Relaxed structures: Si4Ge3C

Biaxial strain was applied to Si4Ge3C in the (001) plane. Positive strain is tensile. The atoms and the rest of the lattice relaxed, so that the only stress is the imposed one.

Si4Ge3C (P-43m), -3% biaxial strain in the (001) plane, relaxed in r2SCAN:
{"group": "P-42m", "cell": {"a": 5.085, "c": 5.352}, "sites": [["C", "1b", 0.5, 0.5, 0.5], ["Ge", "1c", 0, 0, 0.5], ["Ge", "2e", 0, 0.5, 0], ["Si", "4n", 0.2776, 0.2776, 0.7227]]}

Si4Ge3C (P-43m), -1.5% biaxial strain in the (001) plane, relaxed in r2SCAN:
{"group": "P-42m", "cell": {"a": 5.164, "c": 5.298}, "sites": [["C", "1b", 0.5, 0.5, 0.5], ["Ge", "1c", 0, 0, 0.5], ["Ge", "2e", 0, 0.5, 0], ["Si", "4n", 0.2773, 0.2773, 0.7229]]}

Si4Ge3C (P-43m), +1.5% biaxial strain in the (001) plane, relaxed in r2SCAN:
{"group": "P-42m", "cell": {"a": 5.321, "c": 5.187}, "sites": [["C", "1b", 0.5, 0.5, 0.5], ["Ge", "1c", 0, 0, 0.5], ["Ge", "2e", 0, 0.5, 0], ["Si", "4n", 0.2768, 0.2768, 0.7231]]}

Si4Ge3C (P-43m), +3% biaxial strain in the (001) plane, relaxed in r2SCAN:
{"group": "P-42m", "cell": {"a": 5.4, "c": 5.128}, "sites": [["C", "1b", 0.5, 0.5, 0.5], ["Ge", "1c", 0, 0, 0.5], ["Ge", "2e", 0, 0.5, 0], ["Si", "4n", 0.2768, 0.2768, 0.723]]}

Si4Ge3C (P-43m), +3% biaxial strain in the (001) plane, other dimensions held, relaxed in r2SCAN:
{"group": "P-42m", "cell": {"a": 5.4, "c": 5.243}, "sites": [["C", "1b", 0.5, 0.5, 0.5], ["Ge", "1c", 0, 0, 0.5], ["Ge", "2e", 0, 0.5, 0], ["Si", "4n", 0.2765, 0.2765, 0.7235]]}
